Relaxed structures from a DFT study of Ga on C's site in SiC (F-43m)

They can include metastable forms and reference structures, such as a clean host or a free molecule. Learned potentials proposed many of the starting structures, and made any amorphous part.

A periodic cell (C35GaSi36, charge -1), relaxed in r2SCAN:
72
Lattice="0 -4.3567 8.7134 8.7134 0 4.3567 -4.3567 8.7134 0" pbc="T T T"
Ga 1.09 1.09 1.09
C -1.154 3.342 1.089
Si -2.211 4.396 2.184
Si 0.027 6.494 2.178
Si 2.324 -0.148 2.327
Si -0.139 2.334 2.322
C 1.088 -1.153 3.34
C -1.142 1.098 3.333
C 3.339 1.09 3.331
C 1.094 3.339 3.327
C -1.092 5.444 3.284
C 3.264 5.439 3.263
C 1.092 7.609 3.265
Si 2.187 2.193 4.347
Si 0 0.007 4.359
Si 4.399 0.002 4.385
Si 6.538 2.187 4.357
Si -0.002 4.378 4.394
Si 4.356 4.366 4.356
Si -2.178 6.507 4.4
Si 2.162 6.501 4.355
C 3.283 -1.086 5.449
C 1.094 1.116 5.418
C 3.277 3.275 5.449
C 3.203 7.566 5.447
C 5.477 1.097 5.467
C -1.094 3.272 5.454
C -3.273 5.423 5.475
C 1.091 5.443 5.452
C 5.421 5.472 5.451
Si -0.007 -2.178 6.536
Si 2.184 0.037 6.495
Si 6.552 0.008 6.545
Si -0.002 2.182 6.527
Si 4.37 2.191 6.535
Si 2.18 4.357 6.538
Si 0.033 6.536 6.519
Si 4.344 6.545 6.543
Si -2.184 4.348 6.551
C 5.454 -1.083 7.62
C 1.089 -1.021 7.55
C -1.09 1.092 7.616
C 3.279 1.098 7.609
C -3.277 3.197 7.568
C 1.09 3.26 7.618
C 5.439 3.282 7.635
C -1.036 5.444 7.561
C 3.26 5.444 7.634
Si 2.319 -2.028 8.566
Si 6.527 -2.175 8.712
Si 0 0.003 8.705
Si 4.391 0.026 8.703
Si -2.184 2.177 8.712
Si 2.178 2.168 8.703
Si 6.514 2.187 8.744
Si -0.012 4.351 8.702
Si 4.347 4.358 8.725
C 5.417 -3.27 9.778
C 7.617 -1.089 9.801
C 3.337 -1.028 9.796
C 1.112 1.061 9.796
C 5.445 1.093 9.798
C -1.028 3.195 9.802
C 3.252 3.257 9.794
Si 4.358 -2.176 10.886
Si 2.19 -0.011 10.886
Si 6.533 0.005 10.888
Si 4.346 2.147 10.869
Si 2.139 4.353 10.857
C 7.552 -3.269 11.913
C 5.445 -1.081 11.981
Si 4.208 4.215 12.926

A periodic cell (C35GaSi36, charge +1), relaxed in r2SCAN:
72
Lattice="0 -4.3567 8.7134 8.7134 0 4.3567 -4.3567 8.7134 0" pbc="T T T"
C -1.157 3.338 1.088
Ga 1.182 1.141 1.17
Si -2.216 4.405 2.196
Si 0.049 6.493 2.188
Si -0.254 2.31 2.339
Si 2.379 -0.178 2.381
C 1.105 3.275 3.276
C -1.078 5.442 3.285
C 3.272 5.443 3.269
C 1.113 7.62 3.275
C 1.101 -1.148 3.353
C -1.166 1.088 3.365
C 3.361 1.089 3.351
Si 2.183 6.515 4.344
Si 0.006 0.008 4.377
Si 4.417 0.001 4.404
Si 2.201 2.178 4.361
Si 6.51 2.207 4.365
Si 0.003 4.363 4.375
Si 4.36 4.365 4.365
Si -2.162 6.506 4.41
C 1.098 1.117 5.428
C 3.281 3.275 5.45
C 1.136 5.446 5.429
C 3.296 -1.088 5.455
C 5.479 1.104 5.479
C -1.088 3.269 5.457
C -3.267 5.431 5.477
C 5.427 5.475 5.455
C 3.269 7.644 5.468
Si 0.001 -2.154 6.514
Si 2.197 0.046 6.493
Si 0.008 2.186 6.538
Si 4.369 2.195 6.544
Si -2.164 4.364 6.533
Si 2.199 4.357 6.541
Si 0.059 6.539 6.502
Si 6.531 0.022 6.567
Si 4.371 6.547 6.561
C 1.09 -1.022 7.548
C -0.999 5.433 7.54
C 5.455 -1.084 7.626
C -1.089 1.101 7.627
C 3.281 1.098 7.62
C -3.26 3.283 7.643
C 1.103 3.265 7.622
C 5.439 3.285 7.643
C 3.268 5.458 7.633
Si 2.344 -2.046 8.46
Si 6.537 -2.167 8.715
Si 0.006 0.013 8.711
Si 4.374 0.019 8.706
Si -2.166 2.179 8.742
Si 2.187 2.175 8.708
Si 0.014 4.348 8.707
Si 4.353 4.37 8.726
Si 6.494 2.195 8.767
C 5.432 -3.26 9.787
C 3.3 -1.079 9.801
C 7.614 -1.076 9.805
C 1.12 1.065 9.799
C 5.423 1.101 9.841
C -1.009 3.201 9.814
C 3.262 3.274 9.806
Si 4.368 -2.185 10.897
Si 2.187 -0.014 10.876
Si 6.534 0.009 10.906
Si 4.333 2.168 10.887
Si 2.142 4.359 10.855
C 7.565 -3.227 11.93
C 5.438 -1.075 11.982
Si 4.149 4.259 12.881

A periodic cell (C35GaSi36, charge +1, atomic moments summing to 1.3 μB), relaxed in r2SCAN:
72
Lattice="0 -4.3567 8.7134 8.7134 0 4.3567 -4.3567 8.7134 0" pbc="T T T"
Ga 1.091 1.143 1.091
C -1.146 3.323 1.092
Si -2.217 4.392 2.19
Si 0.031 6.494 2.18
Si 2.369 -0.187 2.359
Si -0.209 2.326 2.375
C 1.08 -1.123 3.31
C 3.311 1.1 3.302
C 1.091 3.312 3.31
C -1.093 5.447 3.277
C 3.263 5.438 3.263
C 1.092 7.616 3.263
C -1.169 1.087 3.353
Si 2.161 6.5 4.344
Si -0.011 0.01 4.375
Si 4.397 -0.002 4.384
Si 2.178 2.191 4.363
Si 6.523 2.191 4.364
Si -0.007 4.376 4.388
Si 4.353 4.358 4.355
Si -2.172 6.51 4.396
C 3.282 -1.084 5.443
C 1.088 1.108 5.429
C 3.274 3.27 5.445
C 1.109 5.443 5.437
C 5.425 5.464 5.446
C 5.461 1.099 5.46
C -1.095 3.269 5.453
C -3.273 5.434 5.463
C 3.222 7.59 5.454
Si 0.001 -2.173 6.526
Si 2.19 0.036 6.502
Si 6.528 0.011 6.55
Si -0.002 2.182 6.535
Si 4.361 2.191 6.538
Si -2.174 4.357 6.532
Si 2.186 4.354 6.535
Si 0.05 6.54 6.5
Si 4.346 6.529 6.539
C -1.009 5.437 7.542
C 5.452 -1.085 7.621
C 1.092 -1.043 7.57
C -1.088 1.088 7.622
C 3.277 1.096 7.615
C -3.268 3.229 7.592
C 1.095 3.259 7.618
C 5.435 3.279 7.636
C 3.263 5.448 7.629
Si 2.387 -2.033 8.513
Si 6.535 -2.172 8.709
Si 0.003 0.002 8.712
Si 4.388 0.029 8.702
Si -2.182 2.162 8.713
Si 2.181 2.172 8.703
Si 0.015 4.354 8.694
Si 4.346 4.36 8.719
Si 6.493 2.192 8.759
C 5.433 -3.265 9.785
C 7.618 -1.09 9.806
C 3.326 -1.044 9.8
C 1.105 1.069 9.795
C 5.435 1.092 9.82
C -1.045 3.222 9.791
C 3.257 3.263 9.799
Si 4.373 -2.171 10.883
Si 2.182 -0.009 10.883
Si 6.534 0.001 10.896
Si 4.337 2.148 10.869
Si 2.146 4.35 10.856
C 7.579 -3.257 11.942
C 5.445 -1.086 11.982
Si 4.167 4.178 12.894

A periodic cell (C35GaSi36, charge +3), relaxed in r2SCAN:
72
Lattice="0 -4.3567 8.7134 8.7134 0 4.3567 -4.3567 8.7134 0" pbc="T T T"
Ga 1.098 1.235 1.117
C -1.142 3.323 1.101
Si -2.223 4.398 2.201
Si 0.046 6.493 2.19
Si 2.436 -0.234 2.395
Si -0.272 2.338 2.425
C 1.078 -1.081 3.276
C 3.288 1.115 3.277
C 1.096 3.298 3.304
C 3.27 5.442 3.269
C -1.088 5.456 3.277
C 1.099 7.628 3.268
C -1.189 1.083 3.376
Si 2.165 6.499 4.335
Si -0.013 0.021 4.392
Si 4.404 -0.004 4.393
Si 2.176 2.192 4.384
Si 6.517 2.201 4.377
Si -0.008 4.378 4.391
Si 4.358 4.355 4.361
Si -2.155 6.516 4.4
C 3.285 -1.078 5.446
C 1.087 1.102 5.447
C 3.278 3.27 5.447
C 1.131 5.447 5.431
C 5.431 5.465 5.446
C 5.454 1.107 5.46
C -1.089 3.271 5.459
C -3.266 5.451 5.456
C 3.251 7.624 5.468
Si 0.015 -2.166 6.523
Si 2.204 0.04 6.516
Si 0.005 2.186 6.548
Si 4.36 2.198 6.546
Si -2.157 4.37 6.521
Si 2.2 4.355 6.539
Si 0.074 6.546 6.493
Si 4.355 6.524 6.537
Si 6.516 0.021 6.56
C -0.979 5.431 7.533
C 1.097 -1.069 7.608
C 5.456 -1.082 7.627
C -1.079 1.089 7.633
C 3.282 1.097 7.627
C -3.247 3.267 7.621
C 1.11 3.264 7.622
C 5.437 3.282 7.643
C 3.272 5.457 7.629
Si 2.459 -2.031 8.471
Si 6.551 -2.166 8.713
Si 0.007 0.009 8.729
Si 4.392 0.034 8.704
Si -2.173 2.153 8.72
Si 2.19 2.179 8.708
Si 0.048 4.359 8.694
Si 4.351 4.368 8.719
Si 6.48 2.199 8.778
C 5.454 -3.255 9.796
C 3.316 -1.059 9.815
C 7.628 -1.087 9.815
C 1.109 1.079 9.801
C 5.433 1.093 9.848
C -1.045 3.243 9.783
C 3.269 3.273 9.808
Si 4.395 -2.165 10.888
Si 2.18 -0.003 10.888
Si 6.543 0.001 10.91
Si 4.329 2.148 10.871
Si 2.156 4.349 10.857
C 7.616 -3.236 11.979
C 5.452 -1.085 11.989
Si 4.133 4.14 12.855

A periodic cell (C35GaSi36, charge +3, atomic moments summing to 1.2 μB), relaxed in r2SCAN:
72
Lattice="0 -4.3567 8.7134 8.7134 0 4.3567 -4.3567 8.7134 0" pbc="T T T"
C -1.144 3.323 1.076
Ga 1.153 1.142 1.15
Si -2.229 4.4 2.195
Si 0.041 6.486 2.185
Si 2.396 -0.254 2.395
Si -0.263 2.394 2.385
C 1.077 -1.139 3.32
C -1.142 1.088 3.32
C 3.3 1.092 3.294
C 1.102 3.288 3.282
C -1.089 5.443 3.276
C 3.266 5.438 3.264
C 1.098 7.617 3.267
Si 2.157 6.494 4.336
Si -0.003 0.007 4.38
Si 4.397 -0.01 4.388
Si 2.181 2.18 4.37
Si 6.505 2.192 4.362
Si 4.352 4.349 4.356
Si -0.015 4.375 4.387
Si -2.169 6.498 4.405
C 3.278 -1.088 5.446
C 1.082 1.109 5.43
C 3.269 3.267 5.441
C 1.115 5.441 5.441
C 5.424 5.458 5.442
C 5.453 1.1 5.456
C -1.094 3.27 5.455
C -3.274 5.432 5.463
C 3.255 7.622 5.465
Si 0.001 -2.167 6.508
Si 6.515 0.017 6.544
Si 2.193 0.051 6.49
Si -0.002 2.184 6.539
Si 4.355 2.192 6.535
Si 2.19 4.348 6.539
Si -2.176 4.361 6.523
Si 0.05 6.548 6.503
Si 4.354 6.515 6.546
C 5.453 -1.084 7.622
C 1.078 -1.037 7.567
C -1.093 1.091 7.619
C 3.273 1.096 7.617
C -3.254 3.259 7.623
C 1.092 3.264 7.619
C 5.436 3.276 7.632
C -1.037 5.437 7.574
C 3.262 5.446 7.626
Si 2.389 -1.964 8.453
Si 6.542 -2.173 8.708
Si 0 0.023 8.707
Si 4.383 0.029 8.692
Si -2.176 2.15 8.723
Si 2.18 2.177 8.701
Si 0.025 4.35 8.706
Si 4.345 4.361 8.716
Si 6.491 2.201 8.757
C 5.442 -3.262 9.791
C 3.296 -1.072 9.808
C 7.617 -1.086 9.801
C 1.107 1.072 9.792
C 5.437 1.09 9.825
C -1.038 3.212 9.792
C 3.262 3.266 9.802
Si 4.378 -2.184 10.887
Si 2.178 0.002 10.877
Si 6.536 -0.004 10.9
Si 4.327 2.144 10.86
Si 2.145 4.343 10.852
C 7.603 -3.241 11.964
C 5.439 -1.089 11.978
Si 4.121 4.14 12.841

A periodic cell (C35GaSi36, atomic moments summing to 0.6 μB), relaxed in r2SCAN:
72
Lattice="0 -4.3567 8.7134 8.7134 0 4.3567 -4.3567 8.7134 0" pbc="T T T"
Ga 1.127 1.105 1.119
C -1.163 3.336 1.082
Si -2.221 4.396 2.183
Si 0.033 6.487 2.176
Si 2.345 -0.173 2.347
Si -0.205 2.316 2.322
C 1.087 -1.157 3.341
C -1.162 1.088 3.342
C 3.34 1.085 3.331
C 1.09 3.302 3.294
C -1.091 5.438 3.278
C 3.261 5.436 3.259
C 1.096 7.609 3.263
Si 2.185 2.182 4.346
Si 2.167 6.505 4.345
Si -0.004 0.002 4.361
Si 4.4 -0.004 4.386
Si 6.517 2.193 4.355
Si -0.005 4.365 4.377
Si 4.351 4.361 4.353
Si -2.176 6.501 4.399
C 3.283 -1.092 5.444
C 1.089 1.111 5.416
C -1.097 3.266 5.448
C 3.272 3.27 5.441
C 1.107 5.44 5.433
C 5.417 5.469 5.446
C 5.469 1.095 5.465
C -3.277 5.422 5.47
C 3.227 7.599 5.451
Si -0.009 -2.171 6.518
Si 2.184 0.037 6.487
Si 6.533 0.011 6.549
Si -0.004 2.179 6.525
Si 4.362 2.188 6.533
Si -2.18 4.351 6.534
Si 2.182 4.352 6.532
Si 0.04 6.533 6.503
Si 4.35 6.54 6.546
C 1.083 -1.025 7.541
C -1.023 5.434 7.543
C 5.448 -1.088 7.617
C -1.096 1.091 7.614
C 3.274 1.094 7.608
C -3.276 3.234 7.598
C 1.09 3.257 7.613
C 5.432 3.279 7.632
C 3.257 5.446 7.626
Si 2.325 -2.042 8.505
Si 6.525 -2.176 8.707
Si -0.003 0.003 8.701
Si 4.376 0.018 8.699
Si -2.181 2.172 8.72
Si 2.177 2.166 8.699
Si 6.497 2.187 8.749
Si -0.005 4.344 8.698
Si 4.343 4.359 8.719
C 5.419 -3.271 9.777
C 3.312 -1.058 9.79
C 7.609 -1.088 9.796
C 1.11 1.058 9.79
C 5.428 1.093 9.813
C -1.024 3.191 9.801
C 3.251 3.26 9.794
Si 4.356 -2.185 10.883
Si 2.182 -0.018 10.874
Si 6.527 0.002 10.89
Si 4.335 2.154 10.873
Si 2.135 4.351 10.851
C 7.555 -3.254 11.918
C 5.434 -1.084 11.974
Si 4.173 4.232 12.9

A periodic cell (C35GaSi36, charge +2, atomic moments summing to 0.6 μB), relaxed in r2SCAN:
72
Lattice="0 -4.3567 8.7134 8.7134 0 4.3567 -4.3567 8.7134 0" pbc="T T T"
C -1.153 3.329 1.089
Ga 1.157 1.189 1.153
Si -2.222 4.399 2.194
Si 0.044 6.49 2.184
Si 2.39 -0.225 2.375
Si -0.264 2.325 2.375
C 1.083 -1.127 3.317
C 3.31 1.097 3.298
C 1.098 3.287 3.285
C -1.087 5.447 3.277
C 3.268 5.442 3.266
C 1.102 7.622 3.267
C -1.18 1.085 3.363
Si 2.168 6.503 4.336
Si -0.009 0.011 4.38
Si 4.4 -0.004 4.388
Si 2.181 2.183 4.366
Si 6.512 2.201 4.369
Si -0.007 4.37 4.378
Si 4.356 4.356 4.358
Si -2.165 6.508 4.402
C 3.286 -1.084 5.444
C 1.088 1.109 5.43
C 3.274 3.269 5.442
C 1.128 5.445 5.428
C 5.425 5.466 5.447
C 5.458 1.103 5.46
C -1.092 3.27 5.455
C -3.269 5.437 5.465
C 3.253 7.627 5.468
Si 0.009 -2.161 6.518
Si 2.195 0.044 6.498
Si 0.002 2.184 6.538
Si 4.36 2.195 6.539
Si -2.162 4.367 6.526
Si 2.194 4.352 6.536
Si 0.061 6.542 6.494
Si 4.357 6.527 6.548
Si 6.517 0.02 6.559
C -0.992 5.434 7.536
C 5.453 -1.084 7.623
C 1.094 -1.039 7.566
C -1.087 1.091 7.624
C 3.279 1.098 7.618
C -3.254 3.272 7.632
C 1.102 3.262 7.618
C 5.435 3.281 7.638
C 3.265 5.452 7.629
Si 2.396 -2.031 8.466
Si 6.541 -2.168 8.71
Si 0.006 0.007 8.713
Si 4.382 0.028 8.701
Si -2.171 2.159 8.727
Si 2.185 2.175 8.704
Si 0.028 4.353 8.697
Si 4.349 4.366 8.72
Si 6.486 2.197 8.767
C 5.443 -3.261 9.791
C 3.313 -1.062 9.803
C 7.618 -1.086 9.807
C 1.112 1.07 9.795
C 5.428 1.098 9.84
C -1.03 3.215 9.794
C 3.263 3.271 9.805
Si 4.377 -2.176 10.885
Si 2.182 -0.009 10.877
Si 6.535 0.002 10.903
Si 4.329 2.155 10.875
Si 2.15 4.351 10.856
C 7.599 -3.236 11.962
C 5.442 -1.085 11.981
Si 4.138 4.178 12.872

A periodic cell (C35GaSi36, charge +2, atomic moments summing to 1.9 μB), relaxed in r2SCAN:
72
Lattice="0 -4.3567 8.7134 8.7134 0 4.3567 -4.3567 8.7134 0" pbc="T T T"
Ga 1.096 1.091 1.096
C -1.124 3.321 1.087
Si -2.213 4.4 2.198
Si 0.039 6.499 2.19
Si 2.393 -0.2 2.392
Si -0.198 2.396 2.389
C 1.088 -1.124 3.319
C -1.119 1.094 3.317
C 3.321 1.103 3.315
C 1.108 3.318 3.313
C -1.084 5.449 3.283
C 3.273 5.443 3.27
C 1.098 7.62 3.271
Si 0.007 0.012 4.384
Si 4.407 0 4.395
Si 2.192 2.193 4.378
Si 6.525 2.189 4.364
Si -0.004 4.386 4.403
Si 4.361 4.36 4.361
Si -2.164 6.509 4.406
Si 2.161 6.5 4.352
C 1.093 1.114 5.439
C 5.436 5.464 5.449
C 3.284 -1.082 5.454
C 5.468 1.103 5.467
C -1.087 3.275 5.461
C 3.28 3.277 5.453
C -3.268 5.437 5.467
C 1.105 5.446 5.457
C 3.233 7.592 5.458
Si 0.002 -2.172 6.523
Si 2.199 0.049 6.505
Si 6.535 0.013 6.545
Si 0.004 2.19 6.544
Si 4.368 2.196 6.543
Si -2.179 4.358 6.535
Si 2.193 4.357 6.547
Si 4.355 6.527 6.545
Si 0.048 6.552 6.518
C 5.461 -1.079 7.628
C 1.087 -1.039 7.584
C -1.083 1.096 7.627
C 3.281 1.101 7.623
C -3.26 3.228 7.593
C 1.097 3.27 7.626
C 5.447 3.281 7.638
C -1.046 5.445 7.589
C 3.271 5.451 7.634
Si 2.389 -1.964 8.512
Si 6.545 -2.169 8.715
Si 0.008 0.025 8.716
Si 4.398 0.037 8.702
Si -2.177 2.164 8.719
Si 2.186 2.182 8.708
Si 0.022 4.359 8.711
Si 4.352 4.363 8.723
Si 6.51 2.202 8.756
C 5.44 -3.258 9.791
C 7.627 -1.082 9.808
C 3.32 -1.044 9.815
C 1.111 1.08 9.801
C 5.454 1.092 9.814
C -1.042 3.228 9.799
C 3.266 3.266 9.802
Si 4.385 -2.172 10.895
Si 2.189 0.013 10.891
Si 6.545 0.004 10.902
Si 4.345 2.148 10.864
Si 2.149 4.351 10.857
C 7.583 -3.253 11.942
C 5.453 -1.08 11.987
Si 4.155 4.16 12.869

A periodic cell (C35GaSi36, charge +5), relaxed in r2SCAN:
72
Lattice="0 -4.3567 8.7134 8.7134 0 4.3567 -4.3567 8.7134 0" pbc="T T T"
C -1.132 3.301 1.06
Ga 1.807 1.806 1.807
Si -2.239 4.399 2.189
Si 0.04 6.493 2.181
Si 2.387 -0.351 2.389
Si -0.362 2.398 2.394
C 3.247 1.102 3.243
C 1.108 3.247 3.24
C 1.057 -1.131 3.298
C -1.139 1.064 3.294
C -1.093 5.442 3.265
C 3.273 5.445 3.269
C 1.092 7.619 3.26
Si 2.172 6.516 4.341
Si -0.01 -0.001 4.382
Si 4.396 -0.039 4.385
Si 6.512 2.174 4.351
Si -0.043 4.38 4.392
Si 4.355 4.35 4.354
Si -2.182 6.487 4.407
Si 2.178 2.184 4.452
C 3.265 -1.094 5.441
C 1.069 1.098 5.442
C 5.433 1.095 5.438
C -1.101 3.256 5.448
C 3.275 3.271 5.448
C 1.115 5.429 5.425
C 5.425 5.452 5.436
C -3.279 5.427 5.456
C 3.271 7.633 5.463
Si -0.011 -2.182 6.502
Si 2.186 0.046 6.495
Si 6.507 -0.002 6.524
Si 4.357 2.185 6.537
Si -2.191 4.347 6.519
Si 2.185 4.349 6.544
Si 0.054 6.535 6.488
Si 4.34 6.506 6.533
Si -0.013 2.18 6.551
C 1.059 -1.06 7.581
C 5.445 -1.1 7.614
C -1.095 1.082 7.622
C 3.264 1.087 7.618
C -3.25 3.269 7.636
C 1.086 3.265 7.617
C 5.439 3.266 7.627
C -1.057 5.419 7.582
C 3.262 5.44 7.618
Si 2.393 -1.964 8.357
Si 6.551 -2.181 8.699
Si -0.003 0.025 8.706
Si 4.389 0.033 8.665
Si -2.184 2.144 8.708
Si 2.181 2.19 8.697
Si 0.034 4.351 8.708
Si 4.342 4.355 8.709
Si 6.477 2.188 8.76
C 5.465 -3.273 9.79
C 3.248 -1.119 9.818
C 7.617 -1.092 9.795
C 1.096 1.087 9.783
C 5.428 1.074 9.827
C -1.059 3.227 9.772
C 3.268 3.261 9.798
Si 4.463 -2.183 10.885
Si 6.544 -0.008 10.894
Si 2.183 0.091 10.882
Si 4.337 2.166 10.872
Si 2.178 4.338 10.867
C 7.63 -3.248 11.987
C 5.449 -1.088 11.984
Si 4.205 4.204 12.916

A periodic cell (C35GaSi36, charge +4, atomic moments summing to 0.6 μB), relaxed in r2SCAN:
72
Lattice="0 -4.3567 8.7134 8.7134 0 4.3567 -4.3567 8.7134 0" pbc="T T T"
Ga 1.085 1.186 1.085
C -1.113 3.296 1.084
Si -2.223 4.394 2.201
Si 0.039 6.495 2.189
Si 2.426 -0.241 2.421
Si -0.26 2.388 2.439
C 1.072 -1.094 3.284
C -1.148 1.081 3.334
C 3.284 1.113 3.278
C 1.106 3.291 3.291
C -1.088 5.449 3.274
C 3.269 5.44 3.266
C 1.095 7.623 3.266
Si 2.155 6.489 4.335
Si -0.007 0.014 4.395
Si 4.402 -0.007 4.392
Si 2.18 2.187 4.388
Si 6.511 2.188 4.366
Si 4.357 4.347 4.356
Si -0.011 4.381 4.398
Si -2.161 6.506 4.403
C 3.281 -1.084 5.446
C 1.084 1.105 5.445
C 3.274 3.269 5.446
C 1.12 5.442 5.441
C 5.435 5.453 5.441
C 5.453 1.102 5.456
C -1.092 3.271 5.456
C -3.272 5.443 5.453
C 3.254 7.618 5.463
Si 0.007 -2.171 6.512
Si 2.202 0.049 6.503
Si 6.515 0.016 6.546
Si 0.001 2.187 6.548
Si 4.357 2.194 6.539
Si -2.171 4.366 6.517
Si 2.197 4.351 6.542
Si 0.063 6.548 6.499
Si 4.355 6.513 6.536
C 1.084 -1.064 7.603
C 5.456 -1.083 7.623
C -1.086 1.09 7.629
C 3.278 1.094 7.624
C -3.249 3.259 7.614
C 1.099 3.267 7.622
C 5.442 3.273 7.636
C -1.023 5.436 7.567
C 3.271 5.452 7.626
Si 2.443 -1.969 8.458
Si 6.55 -2.17 8.709
Si 0.007 0.024 8.718
Si 4.394 0.035 8.696
Si -2.179 2.148 8.718
Si 2.184 2.182 8.702
Si 0.039 4.361 8.7
Si 4.348 4.362 8.713
Si 6.488 2.199 8.769
C 5.451 -3.256 9.792
C 3.299 -1.067 9.818
C 7.626 -1.088 9.809
C 1.102 1.085 9.796
C 5.443 1.086 9.832
C -1.069 3.257 9.782
C 3.268 3.267 9.803
Si 2.148 4.342 10.847
Si 4.394 -2.173 10.887
Si 2.178 0.011 10.883
Si 6.543 -0.005 10.907
Si 4.329 2.138 10.856
C 7.614 -3.244 11.972
C 5.45 -1.09 11.985
Si 4.112 4.111 12.826

A periodic cell (C35GaSi36, charge +3, atomic moments summing to 1.2 μB), relaxed in r2SCAN:
72
Lattice="0 -4.3567 8.7134 8.7134 0 4.3567 -4.3567 8.7134 0" pbc="T T T"
C -1.154 3.341 1.062
Ga 1 1.036 1.156
Si -2.244 4.416 2.174
Si 0.025 6.504 2.166
Si 2.437 -0.189 2.374
Si -0.242 2.448 2.382
C 3.253 5.451 3.242
C 1.079 7.634 3.245
C 1.072 -1.087 3.268
C -1.139 1.108 3.291
C 3.316 1.115 3.303
C 1.086 3.33 3.299
C -1.104 5.461 3.255
Si 6.5 2.203 4.338
Si 4.341 4.368 4.335
Si 2.142 6.516 4.316
Si -0.013 0.028 4.358
Si 4.397 0.01 4.38
Si 2.173 2.2 4.363
Si -0.026 4.402 4.383
Si -2.177 6.524 4.372
C 3.263 -1.074 5.432
C 1.071 1.114 5.424
C 5.451 1.117 5.445
C -1.107 3.284 5.434
C 3.26 3.286 5.428
C -3.29 5.456 5.427
C 1.092 5.463 5.432
C 5.415 5.479 5.418
C 3.248 7.643 5.426
Si -0.027 -2.163 6.48
Si 4.386 -2.146 6.492
Si 6.513 0.033 6.519
Si 2.185 0.053 6.483
Si -0.015 2.2 6.521
Si 4.344 2.206 6.518
Si -2.202 4.367 6.49
Si 2.179 4.369 6.52
Si 4.345 6.543 6.51
C 1.052 -1.065 7.59
C 5.44 -1.069 7.599
C -1.103 1.107 7.599
C 3.256 1.104 7.602
C -3.277 3.24 7.551
C 1.08 3.282 7.596
C 5.421 3.291 7.612
C -1.083 5.442 7.577
C 3.255 5.472 7.599
Si 2.373 -1.969 8.463
Si 6.529 -2.156 8.684
Si -0.022 0.04 8.698
Si 4.365 0.033 8.668
Si -2.194 2.174 8.69
Si 2.163 2.193 8.682
Si 6.479 2.215 8.732
Si 0.013 4.364 8.683
Si 4.328 4.377 8.688
C 5.419 -3.243 9.757
C 3.253 -1.082 9.801
C 7.608 -1.065 9.775
C 1.09 1.088 9.775
C 5.422 1.091 9.789
C -1.051 3.236 9.767
C 3.243 3.279 9.771
Si 4.316 2.153 10.828
Si 2.12 4.362 10.817
Si 4.372 -2.169 10.876
Si 2.157 0.022 10.873
Si 6.525 0.014 10.877
C 7.553 -3.233 11.897
C 5.433 -1.069 11.958
Si 4.125 4.174 12.766
